Relaxed structures: NaLi2LaP2

In NaLi2LaP2, every Li atom was replaced by Cu, Ag, In or Hg. Each began in the structure of NaLi2LaP2, and the atoms and the lattice relaxed within its symmetry.

NaLi2LaP2 (P-3m1), relaxed in PBEsol (GPAW):
{"group": "P-3m1", "cell": {"a": 4.301, "c": 7.026}, "sites": [["La", "1b", 0, 0, 0.5], ["Li", "2d", "1/3", "2/3", 0.1578], ["Na", "1a", 0, 0, 0], ["P", "2d", "1/3", "2/3", 0.7483]]}

NaLi2LaP2 (P-3m1), relaxed in vdW-DF2 (VASP):
{"group": "P-3m1", "cell": {"a": 4.378, "c": 7.275}, "sites": [["La", "1b", 0, 0, 0.5], ["Li", "2d", "1/3", "2/3", 0.1588], ["Na", "1a", 0, 0, 0], ["P", "2d", "1/3", "2/3", 0.7529]]}

NaCu2LaP2 (P-3m1), relaxed in PBEsol (GPAW):
{"group": "P-3m1", "cell": {"a": 4.034, "c": 7.94}, "sites": [["Cu", "2d", "1/3", "2/3", 0.2401], ["La", "1b", 0, 0, 0.5], ["Na", "1a", 0, 0, 0], ["P", "2d", "1/3", "2/3", 0.7402]]}

NaCu2LaP2 (P-3m1), relaxed in vdW-DF2 (VASP):
{"group": "P-3m1", "cell": {"a": 4.199, "c": 8.204}, "sites": [["Cu", "2d", "1/3", "2/3", 0.2375], ["La", "1b", 0, 0, 0.5], ["Na", "1a", 0, 0, 0], ["P", "2d", "1/3", "2/3", 0.739]]}

NaAg2LaP2 (P-3m1), relaxed in PBEsol (GPAW):
{"group": "P-3m1", "cell": {"a": 4.306, "c": 7.651}, "sites": [["Ag", "2d", "1/3", "2/3", 0.2233], ["La", "1b", 0, 0, 0.5], ["Na", "1a", 0, 0, 0], ["P", "2d", "1/3", "2/3", 0.7301]]}

NaAg2LaP2 (P-3m1), relaxed in vdW-DF2 (VASP):
{"group": "P-3m1", "cell": {"a": 4.492, "c": 8.031}, "sites": [["Ag", "2d", "1/3", "2/3", 0.217], ["La", "1b", 0, 0, 0.5], ["Na", "1a", 0, 0, 0], ["P", "2d", "1/3", "2/3", 0.7235]]}

NaIn2LaP2 (P-3m1), unstable to distortion according to a learned potential, relaxed in PBEsol (GPAW):
{"group": "P-3m1", "cell": {"a": 4.818, "c": 6.611}, "sites": [["In", "2d", "1/3", "2/3", 0.2006], ["La", "1b", 0, 0, 0.5], ["Na", "1a", 0, 0, 0], ["P", "2d", "1/3", "2/3", 0.7713]]}

NaIn2LaP2 (P-3m1), unstable to distortion according to a learned potential, relaxed in vdW-DF2 (VASP):
{"group": "P-3m1", "cell": {"a": 5.108, "c": 7.018}, "sites": [["In", "2d", "1/3", "2/3", 0.1983], ["La", "1b", 0, 0, 0.5], ["Na", "1a", 0, 0, 0], ["P", "2d", "1/3", "2/3", 0.7576]]}

NaHg2LaP2 (P-3m1), unstable to distortion according to a learned potential, relaxed in PBEsol (GPAW):
{"group": "P-3m1", "cell": {"a": 4.497, "c": 7.874}, "sites": [["Hg", "2d", "1/3", "2/3", 0.2582], ["La", "1b", 0, 0, 0.5], ["Na", "1a", 0, 0, 0], ["P", "2d", "1/3", "2/3", 0.7497]]}

NaIn2LaP2 (P-3m1), held on the lattice of NaLi2LaP2, relaxed in r2SCAN (VASP):
{"group": "P-3m1", "cell": {"a": 4.32, "c": 7.08}, "sites": [["In", "2d", "1/3", "2/3", 0.2441], ["La", "1b", 0, 0, 0.5], ["Na", "1a", 0, 0, 0], ["P", "2d", "1/3", "2/3", 0.8194]]}

NaIn2LaP2 (P-3m1), held on the lattice of NaLi2LaP2, relaxed in PBEsol (GPAW):
{"group": "P-3m1", "cell": {"a": 4.302, "c": 7.026}, "sites": [["In", "2d", "1/3", "2/3", 0.239], ["La", "1b", 0, 0, 0.5], ["Na", "1a", 0, 0, 0], ["P", "2d", "1/3", "2/3", 0.8081]]}

NaIn2LaP2 (P-3m1), held on the lattice of NaLi2LaP2, relaxed in vdW-DF2 (VASP):
{"group": "P-3m1", "cell": {"a": 4.379, "c": 7.275}, "sites": [["In", "2d", "1/3", "2/3", 0.2555], ["La", "1b", 0, 0, 0.5], ["Na", "1a", 0, 0, 0], ["P", "2d", "1/3", "2/3", 0.8296]]}
